Relaxed structures: CrWVO6

Biaxial strain was applied to CrWVO6 in the (001) plane. Positive strain is tensile. The atoms and the rest of the lattice relaxed, so that the only stress is the imposed one.

CrWVO6 (P-421m), -1.2% biaxial strain in the (001) plane, spin-polarized, relaxed in PBEsol (VASP):
{"group": "P-42_1m", "cell": {"a": 4.542, "c": 8.832}, "sites": [["Cr", "2c", 0, 0.5, 0.914], ["O", "4e", 0.196, 0.696, 0.0859], ["O", "4e", 0.1981, 0.6981, 0.7452], ["O", "4e", 0.2054, 0.7054, 0.4133], ["V", "2c", 0, 0.5, 0.5755], ["W", "2c", 0, 0.5, 0.2505]]}

CrWVO6 (P-421m), +1.2% biaxial strain in the (001) plane, spin-polarized, relaxed in PBEsol (VASP):
{"group": "P-42_1m", "cell": {"a": 4.652, "c": 8.651}, "sites": [["Cr", "2c", 0, 0.5, 0.9136], ["O", "4e", 0.1961, 0.6961, 0.0863], ["O", "4e", 0.2012, 0.7012, 0.7446], ["O", "4e", 0.2069, 0.7069, 0.414], ["V", "2c", 0, 0.5, 0.5762], ["W", "2c", 0, 0.5, 0.2517]]}

CrWVO6 (P-421m), +2.4% biaxial strain in the (001) plane, spin-polarized, relaxed in PBEsol (VASP):
{"group": "P-42_1m", "cell": {"a": 4.707, "c": 8.571}, "sites": [["Cr", "2c", 0, 0.5, 0.9133], ["O", "4e", 0.1959, 0.6959, 0.0864], ["O", "4e", 0.2025, 0.7025, 0.7444], ["O", "4e", 0.2073, 0.7073, 0.4143], ["V", "2c", 0, 0.5, 0.5766], ["W", "2c", 0, 0.5, 0.2522]]}

CrWVO6 (P-421m), +2.4% biaxial strain in the (001) plane, other dimensions held, spin-polarized, relaxed in PBEsol (VASP):
{"group": "P-42_1m", "cell": {"a": 4.707, "c": 8.737}, "sites": [["Cr", "2c", 0, 0.5, 0.9133], ["O", "4e", 0.1938, 0.6938, 0.0873], ["O", "4e", 0.2016, 0.7016, 0.7447], ["O", "4e", 0.205, 0.705, 0.413], ["V", "2c", 0, 0.5, 0.5774], ["W", "2c", 0, 0.5, 0.252]]}
